Relaxed structures from a DFT study of interstitial As in Al2O3 (R-3c)

They can include metastable forms and reference structures, such as a clean host or a free molecule. Learned potentials proposed many of the starting structures, and made any amorphous part.

A periodic cell (Al32AsO48, charge -3), relaxed in r2SCAN:
81
Lattice="-4.7595 -8.2436 0 -9.5189 0 0 -4.7595 -2.7479 -8.6638" pbc="T T T"
Al -14.272 -8.209 -8.463
Al -9.492 -8.197 -8.506
Al -7.114 -4.065 -8.432
Al -11.961 -4.209 -8.126
O -10.693 -5.559 -7.785
O -13.769 -4.053 -7.793
O -8.585 -9.514 -7.674
O -11.083 -2.613 -7.656
O -13.352 -9.557 -7.591
O -15.89 -8.277 -7.619
O -11.156 -8.324 -7.602
O -13.564 -6.784 -7.624
O -8.674 -6.754 -7.64
O -6.22 -5.454 -7.603
O -8.709 -4.157 -7.591
O -6.459 -2.552 -7.575
Al -11.835 -6.825 -6.894
Al -7.073 -6.77 -6.755
Al -4.814 -2.653 -6.781
Al -9.475 -2.721 -6.743
O -12.324 -5.171 -6.476
Al -16.53 -9.364 -6.351
Al -9.407 -5.495 -6.404
Al -11.94 -9.535 -6.241
Al -14.14 -5.401 -6.064
O -14.879 -9.654 -5.464
O -7.902 -7.981 -5.46
O -10.061 -4.053 -5.453
O -10.352 -9.592 -5.402
O -12.651 -8.035 -5.399
O -15.208 -6.866 -5.423
O -10.492 -6.75 -5.449
O -7.846 -5.56 -5.442
O -5.612 -3.987 -5.411
O -8.045 -2.685 -5.401
As -12.643 -2.71 -5.217
Al -11.687 -4.631 -4.892
Al -9.549 -8.178 -4.577
Al -7.181 -4.087 -4.581
Al -14.294 -8.231 -4.517
O -13.159 -5.624 -4.516
Al -7.156 -6.836 -4.124
Al -9.542 -2.73 -4.073
Al -12.034 -6.938 -3.96
Al -4.86 -2.71 -3.884
O -6.28 -8.238 -3.294
O -8.811 -6.907 -3.28
O -11.13 -5.381 -3.264
O -6.411 -5.381 -3.259
O -8.585 -4.116 -3.251
O -11.016 -8.201 -3.217
O -6.5 -2.826 -3.191
O -8.787 -1.297 -3.212
O -4.106 -1.116 -3.159
O -13.61 -7.188 -3.056
O -11.017 -2.796 -3.058
O -4.016 -3.901 -2.851
Al -4.699 -5.51 -2.538
Al -9.517 -5.454 -2.408
Al -2.397 -1.35 -2.439
Al -7.166 -1.351 -2.284
Al -11.909 -4.045 -2.002
Al -9.526 -8.2 -1.905
Al -7.136 -4.115 -1.91
Al -14.295 -8.273 -1.823
O -12.617 -8.367 -1.061
O -7.877 -8.278 -1.078
O -5.512 -6.758 -1.073
O -10.249 -6.725 -1.095
O -12.776 -5.509 -1.148
O -8.064 -5.487 -1.103
O -10.25 -4.228 -1.086
O -3.06 -2.553 -1.056
O -5.653 -1.356 -1.138
O -10.495 -1.323 -1.077
O -5.541 -4.276 -1.048
O -7.872 -2.653 -1.014
Al -4.718 -2.735 -0.402
Al -11.914 -6.896 -0.275
Al -7.133 -6.835 -0.235
Al -9.562 -2.718 -0.204

A periodic cell (Al32AsO48, charge -1), relaxed in r2SCAN:
81
Lattice="-4.7595 -8.2436 0 -9.5189 0 0 -4.7595 -2.7479 -8.6638" pbc="T T T"
Al -7.175 -4.099 -8.452
Al -14.25 -8.176 -8.446
Al -9.532 -8.184 -8.434
Al -11.963 -4.042 -8.155
O -15.787 -10.668 -7.701
O -8.605 -9.531 -7.7
O -15.896 -8.165 -7.653
O -13.807 -4.144 -7.736
O -13.353 -9.558 -7.591
O -11.178 -8.33 -7.585
O -13.542 -6.698 -7.556
O -8.787 -6.716 -7.589
O -10.95 -5.55 -7.588
O -6.268 -5.453 -7.6
O -8.805 -4.202 -7.581
O -6.496 -2.593 -7.605
Al -4.872 -2.617 -6.837
Al -11.908 -6.887 -6.696
Al -7.15 -6.743 -6.743
Al -9.475 -2.716 -6.725
Al -16.397 -9.297 -6.421
Al -11.941 -9.596 -6.251
Al -9.493 -5.5 -6.275
O -12.109 -4.007 -6.313
Al -14.267 -5.438 -6.244
O -14.85 -9.65 -5.456
O -7.866 -8.026 -5.462
O -10.342 -9.657 -5.436
O -12.62 -8.181 -5.375
O -15.204 -6.852 -5.415
O -10.441 -6.851 -5.397
O -7.864 -5.585 -5.417
O -5.563 -4.037 -5.374
O -8.025 -2.732 -5.402
O -10.025 -4.049 -5.296
As -12.649 -2.597 -5.341
O -12.725 -5.858 -5.243
Al -9.521 -8.256 -4.591
Al -11.691 -4.462 -4.628
Al -7.19 -4.129 -4.554
Al -14.263 -8.208 -4.542
Al -7.143 -6.861 -4.103
Al -11.929 -6.993 -4.027
Al -4.87 -2.886 -3.964
Al -9.495 -2.732 -4.042
O -6.24 -8.256 -3.281
O -8.791 -6.986 -3.261
O -4.052 -1.276 -3.259
O -10.978 -8.277 -3.204
O -13.571 -7.034 -3.178
O -11.159 -5.46 -3.226
O -6.428 -5.396 -3.228
O -8.578 -4.131 -3.208
O -6.463 -2.863 -3.184
O -8.783 -1.262 -3.199
O -3.889 -4.19 -3.129
O -11.055 -2.882 -3.097
Al -9.508 -5.501 -2.397
Al -4.788 -5.535 -2.369
Al -2.385 -1.388 -2.421
Al -7.158 -1.379 -2.284
Al -14.297 -8.255 -1.901
Al -9.539 -8.235 -1.916
Al -11.923 -4.096 -1.933
Al -7.162 -4.104 -1.89
O -12.639 -8.35 -1.057
O -7.899 -8.33 -1.094
O -5.525 -6.759 -1.089
O -10.242 -6.714 -1.121
O -12.821 -5.476 -1.093
O -8.065 -5.48 -1.074
O -10.24 -4.219 -1.08
O -5.516 -4.232 -1.06
O -3.15 -2.615 -1.08
O -5.687 -1.356 -1.062
O -10.509 -1.339 -1.107
O -7.891 -2.633 -1.041
Al -11.91 -6.846 -0.315
Al -9.565 -2.701 -0.265
Al -7.162 -6.85 -0.241
Al -4.802 -2.721 -0.242

A periodic cell (Al32AsO48, charge +1), relaxed in r2SCAN:
81
Lattice="-4.7595 -8.2436 0 -9.5189 0 0 -4.7595 -2.7479 -8.6638" pbc="T T T"
Al -14.249 -8.237 -8.442
Al -9.57 -8.237 -8.443
Al -11.91 -4.185 -8.444
Al -7.15 -4.139 -8.42
O -8.704 -9.694 -7.711
O -15.944 -8.259 -7.71
O -11.084 -2.702 -7.714
O -13.369 -9.629 -7.587
O -11.183 -8.37 -7.571
O -13.559 -6.772 -7.572
O -8.805 -6.777 -7.587
O -10.988 -5.515 -7.572
O -6.222 -5.502 -7.585
O -13.555 -4.25 -7.586
O -8.794 -4.261 -7.585
O -6.435 -2.652 -7.585
Al -16.671 -9.634 -7.001
Al -11.909 -6.887 -6.738
Al -7.166 -6.82 -6.723
Al -9.466 -2.786 -6.727
Al -4.822 -2.811 -6.725
Al -11.897 -9.632 -6.256
Al -14.295 -5.526 -6.256
Al -9.539 -5.502 -6.256
O -10.233 -9.75 -5.413
O -12.598 -8.147 -5.404
O -15.226 -6.908 -5.412
O -10.476 -6.852 -5.404
O -12.657 -5.665 -5.404
O -7.888 -5.563 -5.418
O -5.55 -4.068 -5.418
O -10.272 -4.005 -5.414
O -8.016 -2.79 -5.42
O -14.729 -9.743 -5.332
O -8.028 -7.901 -5.331
O -12.972 -3.02 -5.331
As -16.668 -9.637 -4.878
Al -7.151 -4.139 -4.574
Al -14.198 -8.196 -4.525
Al -9.633 -8.213 -4.525
Al -11.9 -4.252 -4.527
Al -11.91 -6.887 -4.109
Al -7.182 -6.803 -4.047
Al -9.441 -2.78 -4.048
Al -4.829 -2.834 -4.047
O -11.021 -8.241 -3.234
O -6.19 -8.138 -3.174
O -13.527 -6.978 -3.234
O -8.814 -6.989 -3.198
O -11.182 -5.438 -3.235
O -6.418 -5.371 -3.24
O -8.586 -4.158 -3.241
O -3.85 -4.154 -3.198
O -11.094 -2.971 -3.175
O -6.449 -2.885 -3.24
O -8.789 -1.27 -3.199
O -4.168 -1.305 -3.176
Al -9.517 -5.5 -2.407
Al -4.788 -5.508 -2.407
Al -7.147 -1.409 -2.407
Al -2.39 -1.391 -2.392
Al -14.316 -8.264 -1.91
Al -9.514 -8.281 -1.91
Al -11.901 -4.114 -1.911
Al -7.151 -4.139 -1.909
O -12.652 -8.406 -1.125
O -7.877 -8.382 -1.078
O -10.225 -6.772 -1.126
O -5.505 -6.756 -1.09
O -12.853 -5.485 -1.125
O -8.06 -5.511 -1.073
O -10.239 -4.259 -1.089
O -5.507 -4.242 -1.073
O -7.886 -2.666 -1.073
O -3.115 -2.649 -1.079
O -10.46 -1.389 -1.078
O -5.709 -1.407 -1.091
Al -11.91 -6.887 -0.685
Al -7.148 -6.892 -0.24
Al -9.537 -2.766 -0.239
Al -4.769 -2.76 -0.239

A periodic cell (Al32AsO48, charge +3), relaxed in r2SCAN:
81
Lattice="-4.7595 -8.2436 0 -9.5189 0 0 -4.7595 -2.7479 -8.6638" pbc="T T T"
Al -9.564 -8.262 -8.414
Al -11.924 -4.184 -8.422
Al -7.188 -4.165 -8.422
O -11.125 -2.705 -7.662
O -8.666 -9.694 -7.577
O -13.493 -9.559 -7.561
O -11.221 -8.398 -7.551
O -15.79 -8.262 -7.608
O -8.846 -6.793 -7.579
O -10.996 -5.519 -7.573
O -6.228 -5.538 -7.564
O -13.592 -4.305 -7.569
O -8.808 -4.296 -7.581
O -6.495 -2.657 -7.578
O -13.586 -6.924 -7.549
Al -7.239 -6.836 -6.765
Al -9.528 -2.862 -6.761
Al -11.858 -6.867 -6.742
Al -4.876 -2.842 -6.74
Al -14.298 -8.278 -6.481
Al -11.864 -9.682 -6.223
Al -14.311 -5.463 -6.222
Al -9.554 -5.52 -6.249
As -16.859 -9.732 -6.102
O -10.259 -9.77 -5.402
O -12.736 -8.183 -5.426
O -7.994 -8.02 -5.397
O -15.126 -6.997 -5.425
O -10.506 -6.89 -5.402
O -12.673 -5.668 -5.414
O -7.883 -5.635 -5.417
O -5.575 -4.058 -5.409
O -10.294 -3.993 -5.425
O -12.996 -2.952 -5.388
O -8.073 -2.787 -5.438
O -14.764 -9.611 -5.334
Al -7.183 -4.156 -4.571
Al -9.609 -8.264 -4.537
Al -11.929 -4.186 -4.541
Al -14.281 -8.269 -4.172
Al -11.931 -6.876 -4.067
Al -9.516 -2.764 -4.072
Al -7.213 -6.888 -4.044
Al -4.829 -2.804 -4.029
O -11.045 -8.284 -3.263
O -8.853 -7.02 -3.255
O -11.214 -5.391 -3.275
O -6.425 -5.433 -3.259
O -8.616 -4.154 -3.288
O -11.209 -2.847 -3.303
O -4.063 -1.291 -3.265
O -6.275 -8.243 -3.178
O -13.538 -7.003 -3.152
O -3.875 -4.168 -3.212
O -6.465 -2.898 -3.234
O -8.824 -1.315 -3.112
Al -9.558 -5.514 -2.572
Al -4.796 -5.52 -2.368
Al -7.153 -1.417 -2.366
Al -2.43 -1.409 -2.39
Al -9.553 -8.285 -1.924
Al -11.955 -4.148 -1.919
Al -7.158 -4.148 -1.933
Al -14.302 -8.283 -1.723
O -10.313 -6.779 -1.159
O -8.069 -5.553 -1.151
O -10.256 -4.216 -1.174
O -7.929 -8.373 -1.052
O -5.525 -4.279 -1.071
O -3.136 -2.668 -1.081
O -5.708 -1.424 -1.105
O -12.648 -8.413 -1.022
O -5.511 -6.78 -1.031
O -12.824 -5.529 -1.022
O -7.902 -2.708 -1.037
O -10.504 -1.398 -1.034
Al -7.159 -6.898 -0.25
Al -9.568 -2.759 -0.251
Al -4.792 -2.785 -0.257
Al -11.91 -6.934 -0.239
Al -9.547 -5.508 -0.131

A periodic cell (Al32AsO48, charge +5), relaxed in r2SCAN:
81
Lattice="-4.7595 -8.2436 0 -9.5189 0 0 -4.7595 -2.7479 -8.6638" pbc="T T T"
Al -9.581 -8.227 -8.421
Al -11.953 -4.194 -8.425
Al -7.186 -4.162 -8.423
O -13.605 -6.942 -7.557
O -8.851 -6.797 -7.558
O -11.001 -5.499 -7.566
O -13.585 -4.287 -7.55
O -8.804 -4.3 -7.565
O -6.496 -2.652 -7.559
O -8.584 -9.659 -7.544
O -13.538 -9.56 -7.548
O -11.235 -8.399 -7.541
O -15.887 -8.339 -7.508
O -6.218 -5.534 -7.547
O -11.203 -2.596 -7.524
Al -11.856 -6.854 -6.755
Al -7.244 -6.796 -6.766
Al -9.495 -2.885 -6.739
Al -4.871 -2.823 -6.737
Al -14.295 -8.25 -6.485
As -16.762 -9.687 -6.291
Al -11.864 -9.677 -6.212
Al -9.565 -5.539 -6.238
Al -14.302 -5.446 -6.211
O -15.097 -9.627 -5.455
O -7.883 -8.237 -5.469
O -10.246 -9.781 -5.409
O -12.818 -8.24 -5.406
O -15.128 -6.991 -5.419
O -10.507 -6.931 -5.409
O -12.662 -5.669 -5.422
O -7.874 -5.69 -5.397
O -10.276 -4.009 -5.412
O -5.514 -4.012 -5.392
O -12.803 -2.762 -5.448
O -8.128 -2.75 -5.412
Al -7.167 -4.15 -4.56
Al -9.598 -8.299 -4.54
Al -11.91 -4.178 -4.544
Al -14.303 -8.241 -4.167
Al -11.923 -6.88 -4.057
Al -7.171 -6.873 -4.014
Al -9.529 -2.826 -4.02
Al -4.83 -2.777 -4.01
O -11.047 -8.297 -3.264
O -8.833 -7.053 -3.308
O -11.204 -5.398 -3.277
O -6.399 -5.418 -3.263
O -8.599 -4.183 -3.279
O -3.852 -4.141 -3.263
O -11.197 -2.86 -3.27
O -6.276 -8.237 -3.164
O -6.469 -2.888 -3.23
O -8.862 -1.326 -3.168
O -4.067 -1.296 -3.245
O -13.533 -7 -3.143
Al -9.545 -5.551 -2.592
Al -4.775 -5.494 -2.384
Al -7.178 -1.419 -2.38
Al -2.431 -1.413 -2.377
Al -9.549 -8.311 -1.925
Al -11.933 -4.126 -1.928
Al -7.154 -4.148 -1.925
Al -14.328 -8.282 -1.726
O -10.31 -6.798 -1.161
O -8.053 -5.581 -1.169
O -10.265 -4.25 -1.132
O -5.518 -4.263 -1.071
O -3.14 -2.666 -1.071
O -12.667 -8.421 -1.024
O -7.927 -8.372 -1.045
O -5.482 -6.775 -0.999
O -12.832 -5.496 -1.046
O -7.918 -2.705 -1.04
O -10.504 -1.402 -1.026
O -5.735 -1.385 -1.047
Al -11.944 -6.914 -0.385
Al -7.139 -6.91 -0.252
Al -9.58 -2.771 -0.25
Al -4.794 -2.768 -0.252
Al -9.505 -5.544 -0.147

A periodic cell (Al32AsO48, charge -2, atomic moments summing to 0.6 μB), relaxed in r2SCAN:
81
Lattice="-4.7595 -8.2436 0 -9.5189 0 0 -4.7595 -2.7479 -8.6638" pbc="T T T"
Al -14.275 -8.196 -8.457
Al -9.494 -8.201 -8.474
Al -7.115 -4.071 -8.425
Al -11.956 -4.191 -8.169
O -10.692 -5.565 -7.793
O -13.772 -3.975 -7.79
O -13.363 -9.548 -7.589
O -8.579 -9.531 -7.621
O -15.894 -8.276 -7.623
O -11.16 -8.312 -7.583
O -13.568 -6.759 -7.602
O -8.672 -6.76 -7.628
O -6.204 -5.441 -7.582
O -8.711 -4.154 -7.602
O -11.099 -2.605 -7.639
O -6.488 -2.547 -7.577
Al -11.837 -6.788 -6.901
Al -7.066 -6.775 -6.754
Al -4.87 -2.624 -6.772
Al -9.471 -2.72 -6.748
O -12.331 -5.08 -6.514
Al -16.536 -9.387 -6.376
Al -9.386 -5.485 -6.425
Al -11.951 -9.521 -6.238
Al -14.147 -5.432 -6.073
O -14.896 -9.657 -5.46
O -7.899 -8.019 -5.453
O -10.031 -4.055 -5.456
O -10.325 -9.613 -5.417
O -12.651 -8.051 -5.382
O -15.216 -6.874 -5.419
O -10.514 -6.705 -5.446
O -7.836 -5.572 -5.444
O -5.574 -3.964 -5.407
O -8.039 -2.68 -5.4
As -12.567 -2.765 -5.171
Al -11.608 -4.729 -4.91
Al -9.552 -8.171 -4.586
O -13.116 -5.662 -4.578
Al -7.185 -4.093 -4.583
Al -14.302 -8.229 -4.509
Al -7.155 -6.842 -4.116
Al -9.533 -2.726 -4.077
Al -12.054 -6.961 -3.934
Al -4.883 -2.747 -3.917
O -6.28 -8.234 -3.283
O -8.815 -6.921 -3.282
O -6.42 -5.376 -3.26
O -11.002 -8.22 -3.234
O -11.136 -5.392 -3.244
O -8.597 -4.114 -3.246
O -6.506 -2.833 -3.198
O -8.79 -1.291 -3.205
O -4.076 -1.161 -3.215
O -11.069 -2.767 -3.115
O -13.622 -7.166 -3.042
O -4.024 -3.926 -2.876
Al -4.735 -5.511 -2.475
Al -9.52 -5.459 -2.4
Al -2.393 -1.328 -2.398
Al -7.163 -1.355 -2.297
Al -11.918 -4.051 -2.008
Al -9.524 -8.206 -1.928
Al -7.147 -4.108 -1.906
Al -14.288 -8.27 -1.812
O -5.644 -1.358 -1.153
O -12.597 -8.362 -1.066
O -7.88 -8.283 -1.093
O -10.244 -6.727 -1.099
O -12.788 -5.506 -1.125
O -8.071 -5.478 -1.095
O -5.541 -4.287 -1.053
O -10.251 -4.205 -1.091
O -3.06 -2.563 -1.057
O -10.494 -1.327 -1.078
O -5.512 -6.761 -1.046
O -7.874 -2.639 -1.002
Al -4.72 -2.742 -0.414
Al -11.903 -6.886 -0.284
Al -7.147 -6.831 -0.231
Al -9.563 -2.697 -0.197

A periodic cell (Al32AsO48, atomic moments summing to 0.7 μB), relaxed in r2SCAN:
81
Lattice="-4.7595 -8.2436 0 -9.5189 0 0 -4.7595 -2.7479 -8.6638" pbc="T T T"
Al -14.239 -8.219 -8.467
Al -9.504 -8.231 -8.412
Al -7.15 -4.102 -8.401
Al -11.946 -4.057 -8.275
O -13.715 -4.286 -7.769
O -15.905 -8.187 -7.683
O -11.053 -2.488 -7.678
O -13.32 -9.594 -7.607
O -8.552 -9.603 -7.594
O -11.146 -8.352 -7.582
O -13.546 -6.77 -7.595
O -8.82 -6.718 -7.594
O -6.252 -5.475 -7.596
O -8.801 -4.216 -7.577
O -6.408 -2.625 -7.57
O -11.011 -5.47 -7.532
Al -7.174 -6.751 -6.753
Al -4.746 -2.792 -6.786
Al -11.909 -6.911 -6.735
Al -9.468 -2.72 -6.748
Al -16.431 -9.325 -6.478
Al -11.876 -9.635 -6.252
Al -14.286 -5.502 -6.296
Al -9.524 -5.486 -6.257
O -12.573 -3.565 -6.12
O -14.837 -9.647 -5.511
O -7.889 -7.958 -5.483
O -10.25 -9.72 -5.407
O -12.592 -8.197 -5.394
O -15.202 -6.857 -5.422
O -10.445 -6.862 -5.408
O -12.691 -5.827 -5.381
O -7.87 -5.55 -5.434
O -10.194 -4.02 -5.368
O -5.485 -4.015 -5.393
O -8.034 -2.758 -5.415
As -12.518 -2.248 -4.882
Al -11.856 -4.444 -4.654
Al -14.254 -8.222 -4.571
Al -9.527 -8.22 -4.574
Al -7.162 -4.129 -4.573
Al -11.916 -6.983 -4.073
Al -7.141 -6.851 -4.111
Al -9.492 -2.748 -4.077
Al -4.891 -2.85 -3.926
O -6.247 -8.254 -3.275
O -8.791 -6.967 -3.265
O -11.183 -5.44 -3.265
O -8.595 -4.139 -3.253
O -10.988 -8.269 -3.213
O -13.562 -7.023 -3.223
O -6.413 -5.386 -3.247
O -3.86 -4.222 -3.193
O -6.477 -2.87 -3.201
O -8.793 -1.263 -3.228
O -11.061 -2.839 -3.089
O -4.08 -1.201 -3.116
Al -9.52 -5.497 -2.433
Al -4.784 -5.545 -2.376
Al -7.165 -1.382 -2.325
Al -2.382 -1.336 -2.309
Al -14.291 -8.26 -1.926
Al -9.537 -8.227 -1.885
Al -11.921 -4.113 -1.928
Al -7.159 -4.128 -1.907
O -12.644 -8.355 -1.07
O -5.492 -6.768 -1.079
O -10.246 -6.725 -1.121
O -12.829 -5.497 -1.081
O -8.054 -5.501 -1.092
O -10.244 -4.242 -1.119
O -5.507 -4.234 -1.068
O -7.885 -2.655 -1.092
O -3.139 -2.632 -1.069
O -10.483 -1.343 -1.085
O -7.879 -8.329 -1.045
O -5.712 -1.361 -1.042
Al -11.896 -6.865 -0.33
Al -9.546 -2.756 -0.311
Al -7.129 -6.855 -0.227
Al -4.798 -2.73 -0.231

A periodic cell (Al32AsO48, charge +2, atomic moments summing to 0.7 μB), relaxed in r2SCAN:
81
Lattice="-4.7595 -8.2436 0 -9.5189 0 0 -4.7595 -2.7479 -8.6638" pbc="T T T"
Al -9.558 -8.283 -8.414
Al -11.91 -4.165 -8.416
Al -7.181 -4.161 -8.427
O -8.719 -9.685 -7.654
O -11.094 -2.735 -7.679
O -13.477 -9.559 -7.575
O -11.227 -8.395 -7.559
O -15.768 -8.25 -7.628
O -13.576 -6.92 -7.56
O -8.853 -6.781 -7.598
O -10.998 -5.521 -7.575
O -6.233 -5.547 -7.578
O -13.594 -4.319 -7.592
O -8.802 -4.293 -7.587
O -6.48 -2.656 -7.586
Al -7.244 -6.869 -6.794
Al -9.554 -2.855 -6.785
Al -4.793 -2.786 -6.782
Al -11.859 -6.868 -6.747
Al -14.298 -8.272 -6.506
Al -9.546 -5.516 -6.26
Al -11.851 -9.696 -6.236
Al -14.32 -5.443 -6.234
As -16.786 -9.691 -5.603
O -10.249 -9.764 -5.402
O -14.71 -9.608 -5.361
O -12.729 -8.185 -5.434
O -8.026 -7.932 -5.41
O -15.12 -7.001 -5.432
O -10.509 -6.881 -5.404
O -12.682 -5.688 -5.417
O -7.883 -5.612 -5.427
O -5.603 -4.061 -5.423
O -10.291 -3.994 -5.419
O -13.036 -3.059 -5.412
O -8.072 -2.788 -5.443
Al -7.186 -4.15 -4.584
Al -9.622 -8.255 -4.534
Al -11.939 -4.211 -4.547
Al -14.271 -8.261 -4.176
Al -11.934 -6.883 -4.071
Al -7.223 -6.861 -4.053
Al -9.502 -2.778 -4.074
Al -4.839 -2.83 -4.056
O -11.051 -8.283 -3.268
O -11.22 -5.402 -3.282
O -6.424 -5.426 -3.265
O -8.615 -4.163 -3.29
O -11.193 -2.875 -3.287
O -4.088 -1.297 -3.26
O -6.281 -8.236 -3.202
O -13.536 -7.004 -3.153
O -8.86 -7.018 -3.247
O -3.879 -4.177 -3.202
O -6.472 -2.898 -3.243
O -8.824 -1.316 -3.12
Al -9.571 -5.518 -2.564
Al -4.796 -5.524 -2.357
Al -7.153 -1.416 -2.358
Al -2.434 -1.411 -2.413
Al -9.571 -8.278 -1.907
Al -11.96 -4.161 -1.912
Al -7.158 -4.15 -1.94
Al -14.282 -8.271 -1.708
O -10.328 -6.777 -1.151
O -8.078 -5.55 -1.155
O -10.251 -4.212 -1.187
O -7.931 -8.372 -1.06
O -5.542 -6.774 -1.075
O -5.532 -4.279 -1.075
O -3.134 -2.666 -1.088
O -5.702 -1.442 -1.121
O -12.634 -8.414 -1.023
O -12.824 -5.525 -1.022
O -7.901 -2.711 -1.049
O -10.5 -1.393 -1.048
Al -7.165 -6.896 -0.253
Al -9.563 -2.756 -0.259
Al -4.791 -2.79 -0.262
Al -11.932 -6.932 -0.069
Al -9.564 -5.511 -0.138

A periodic cell (Al32AsO48, charge +4, atomic moments summing to 0.9 μB), relaxed in r2SCAN:
81
Lattice="-4.7595 -8.2436 0 -9.5189 0 0 -4.7595 -2.7479 -8.6638" pbc="T T T"
Al -9.574 -8.244 -8.42
Al -11.937 -4.19 -8.422
Al -7.188 -4.162 -8.427
O -8.63 -9.68 -7.555
O -13.51 -9.561 -7.554
O -15.818 -8.28 -7.588
O -13.591 -6.927 -7.551
O -8.847 -6.796 -7.569
O -10.998 -5.511 -7.569
O -6.222 -5.53 -7.559
O -13.587 -4.294 -7.559
O -8.806 -4.297 -7.575
O -11.17 -2.658 -7.591
O -6.499 -2.654 -7.571
O -11.226 -8.4 -7.545
Al -7.233 -6.818 -6.774
Al -11.858 -6.862 -6.748
Al -9.509 -2.874 -6.748
Al -4.887 -2.84 -6.738
Al -14.297 -8.266 -6.486
As -16.828 -9.718 -6.193
Al -11.864 -9.68 -6.218
Al -14.306 -5.461 -6.219
Al -9.557 -5.53 -6.245
O -10.252 -9.777 -5.406
O -14.903 -9.623 -5.371
O -12.776 -8.212 -5.415
O -7.947 -8.121 -5.425
O -15.13 -6.997 -5.424
O -10.506 -6.911 -5.407
O -12.667 -5.667 -5.417
O -7.877 -5.667 -5.41
O -10.286 -4.002 -5.419
O -5.541 -4.038 -5.399
O -12.91 -2.863 -5.411
O -8.097 -2.77 -5.425
Al -7.175 -4.156 -4.566
Al -9.61 -8.281 -4.534
Al -11.916 -4.188 -4.538
Al -14.296 -8.262 -4.17
Al -11.931 -6.881 -4.062
Al -7.192 -6.884 -4.033
Al -9.523 -2.791 -4.049
Al -4.83 -2.791 -4.018
O -11.049 -8.29 -3.263
O -8.844 -7.035 -3.281
O -11.21 -5.398 -3.275
O -6.413 -5.427 -3.261
O -8.608 -4.166 -3.286
O -11.206 -2.855 -3.288
O -4.065 -1.294 -3.255
O -6.278 -8.24 -3.172
O -3.864 -4.156 -3.237
O -6.466 -2.895 -3.229
O -13.54 -7.004 -3.149
O -8.839 -1.321 -3.137
Al -9.55 -5.53 -2.582
Al -4.788 -5.509 -2.376
Al -7.164 -1.418 -2.37
Al -2.429 -1.411 -2.384
Al -9.55 -8.296 -1.927
Al -11.945 -4.138 -1.923
Al -7.158 -4.148 -1.928
Al -14.311 -8.279 -1.725
O -10.307 -6.788 -1.161
O -8.066 -5.564 -1.157
O -10.257 -4.226 -1.162
O -5.522 -4.271 -1.072
O -3.139 -2.667 -1.077
O -5.721 -1.402 -1.074
O -12.655 -8.412 -1.02
O -7.929 -8.371 -1.05
O -5.497 -6.777 -1.015
O -12.828 -5.515 -1.033
O -7.91 -2.704 -1.038
O -10.502 -1.396 -1.032
Al -11.919 -6.919 -0.307
Al -7.153 -6.901 -0.253
Al -9.574 -2.76 -0.254
Al -4.794 -2.776 -0.255
Al -9.536 -5.517 -0.136

A periodic cell (Al32AsO48, charge +2, atomic moments summing to 0.7 μB), relaxed in r2SCAN:
81
Lattice="-4.7595 -8.2436 0 -9.5189 0 0 -4.7595 -2.7479 -8.6638" pbc="T T T"
Al -14.277 -8.336 -8.458
Al -11.826 -4.09 -8.461
Al -7.211 -4.089 -8.46
Al -9.516 -8.252 -8.344
O -13.345 -7.033 -7.658
O -6.551 -5.552 -7.665
O -13.421 -3.928 -7.66
O -13.335 -9.663 -7.604
O -8.571 -9.582 -7.56
O -11.142 -8.407 -7.561
O -15.908 -8.342 -7.576
O -8.84 -6.766 -7.561
O -11.003 -5.497 -7.575
O -8.83 -4.239 -7.604
O -6.401 -2.673 -7.577
O -11.147 -2.61 -7.605
As -14.28 -5.505 -7.195
Al -9.518 -2.755 -6.772
Al -11.825 -6.92 -6.703
Al -7.211 -6.922 -6.702
Al -4.759 -2.669 -6.701
Al -16.648 -9.634 -6.266
Al -11.909 -9.628 -6.265
Al -9.514 -5.494 -6.266
O -15.011 -9.762 -5.423
O -10.254 -9.716 -5.415
O -12.615 -8.156 -5.371
O -7.881 -8.159 -5.415
O -10.416 -6.883 -5.417
O -7.884 -5.619 -5.374
O -10.222 -4.012 -5.425
O -12.812 -2.739 -5.374
O -8.077 -2.74 -5.424
O -15.251 -6.957 -5.318
O -12.529 -5.622 -5.318
O -5.531 -3.932 -5.318
Al -14.275 -5.503 -4.776
Al -14.283 -8.33 -4.589
Al -9.517 -8.252 -4.58
Al -11.826 -4.095 -4.59
Al -7.203 -4.088 -4.589
Al -11.828 -6.886 -4.077
Al -7.177 -6.933 -4.076
Al -9.517 -2.755 -4.143
Al -4.787 -2.696 -4.076
O -10.956 -8.247 -3.255
O -8.793 -7.008 -3.255
O -13.589 -6.869 -3.344
O -6.288 -5.415 -3.34
O -3.918 -4.227 -3.341
O -4.044 -1.258 -3.255
O -6.219 -8.265 -3.235
O -11.155 -5.388 -3.236
O -8.589 -4.113 -3.238
O -11.157 -2.881 -3.239
O -6.419 -2.857 -3.234
O -8.806 -1.272 -3.237
Al -9.499 -5.541 -2.436
Al -2.42 -1.381 -2.438
Al -7.115 -1.348 -2.435
Al -4.759 -5.506 -2.22
Al -9.517 -8.252 -1.919
Al -14.298 -8.224 -1.944
Al -11.912 -4.163 -1.946
Al -7.101 -4.127 -1.945
O -12.617 -8.308 -1.176
O -8.016 -5.539 -1.173
O -3.161 -2.667 -1.177
O -7.874 -8.365 -1.089
O -10.243 -6.774 -1.089
O -5.473 -6.774 -1.067
O -12.821 -5.489 -1.069
O -10.254 -4.308 -1.145
O -5.499 -4.253 -1.066
O -7.808 -2.621 -1.142
O -5.675 -1.376 -1.089
O -10.493 -1.345 -1.144
Al -9.519 -2.758 -0.918
Al -11.901 -6.872 -0.24
Al -7.13 -6.879 -0.24
Al -4.76 -2.762 -0.241
